Relaxed structures: RuAl

Biaxial strain was applied to RuAl in the (001) plane. Positive strain is tensile. The atoms and the rest of the lattice relaxed, so that the only stress is the imposed one.

RuAl (Pm-3m), -1.5% biaxial strain in the (001) plane, relaxed in PBEsol (VASP):
{"group": "P4/mmm", "cell": {"a": 2.932, "c": 3.02}, "sites": [["Al", "1a", 0, 0, 0], ["Ru", "1d", 0.5, 0.5, 0.5]]}

RuAl (Pm-3m), +1.5% biaxial strain in the (001) plane, relaxed in PBEsol (VASP):
{"group": "P4/mmm", "cell": {"a": 3.021, "c": 2.936}, "sites": [["Al", "1a", 0, 0, 0], ["Ru", "1d", 0.5, 0.5, 0.5]]}

RuAl (Pm-3m), +3% biaxial strain in the (001) plane, relaxed in PBEsol (VASP):
{"group": "P4/mmm", "cell": {"a": 3.065, "c": 2.9}, "sites": [["Al", "1a", 0, 0, 0], ["Ru", "1d", 0.5, 0.5, 0.5]]}

RuAl (Pm-3m), +3% biaxial strain in the (001) plane, other dimensions held, relaxed in PBEsol (VASP):
{"group": "P4/mmm", "cell": {"a": 3.065, "c": 2.976}, "sites": [["Al", "1a", 0, 0, 0], ["Ru", "1d", 0.5, 0.5, 0.5]]}
